Computed properties of Hf3Zr3S2Se10 (Cm)

This crystal was modelled from Zr3SSe5 (P31m; itself made from ZrSe2 by substitution) by replacing 50% of the Zr by Hf in an ordered pattern.

The geometry is from HSE06+D3 (VASP, 450 eV cutoff) under symmetry constraints. Single-point runs followed with G0W0@r2SCAN (VASP).

Computing times, on virtual CPUs of a shared Intel Xeon server
Method | k-points | One run
HSE06+D3 (VASP) | 2×2×2 | not given
r2SCAN+D3(BJ) (VASP) | 4×4×4 | not given
mTASK (VASP) | 4×4×4 | not given
GLLB-SC (GPAW) | 4×4×4 | 3.5 min on 6 CPUs
B3LYP (VASP) | 2×2×2 | not given
G0W0@r2SCAN (VASP) | 2×2×2 | not given
evGW0@r2SCAN (VASP) | 2×1×1 | not given
One run is the wall time to compute the 18-atom cell from scratch, at fixed geometry with those k-points, plus any analysis of its bands, orbitals and charges, which differs between methods. Semilocal runs correct the energies, forces and stresses of HSE06+D3 (VASP) for a coarse k-mesh, and a single run's time leaves them out.

The G0W0@r2SCAN gap is rough, as its basis and k-mesh aren't fully converged. HSE06+D3 (VASP): In tests on layered crystals, this functional mostly had a layer's own lattice within 1%, but put the layers 2 to 3% too far apart. The HSE06+D3 k-mesh is coarse, which can put its gap about 0.1 eV off.

Monoclinic, Cm (No. 8), with a = 14.155 Å, b = 11.202 Å, c = 6.468 Å, β = 117.2°
S 2a (0.1119, 0, 0.108), 2a (0.6113, 0, 0.615)
Se 4b (0.3769, 0.3321, 0.707), 4b (0.3765, 0.1677, 0.211), 4b (0.1265, 0.3334, 0.124), 4b (0.1257, 0.1667, 0.628), 2a (0.3768, 0, 0.710), 2a (0.8766, 0, 0.215)
Hf 4b (0.0018, 0.3352, 2/3), 2a (0.0018, 0, 0.672)
Zr 4b (0.0022, 0.1651, 0.167), 2a (0.5023, 0, 0.172)

Property | HSE06+D3 | G0W0@r2SCAN
Band gap (eV) | 1.17 | 1.29
Volume per atom (Å³) | 25.34 | n/a

In HSE06+D3 the gap is direct in this ordered cell; the valence edge is mainly Se p; the conduction edge is mainly Zr d and Hf d. The self-consistent evGW0@r2SCAN in the program VASP gives a band gap of 1.22 eV. Rev-vdW-DF2 in the program VASP disagrees on the band gap, giving 0.33 eV. LDA in the program GPAW disagrees on the band gap, giving 0.38 eV.

At 0 K, the machine-learned potential PET-OMAD-S+D3(BJ) finds no imaginary vibration in a supercell of 36 atoms.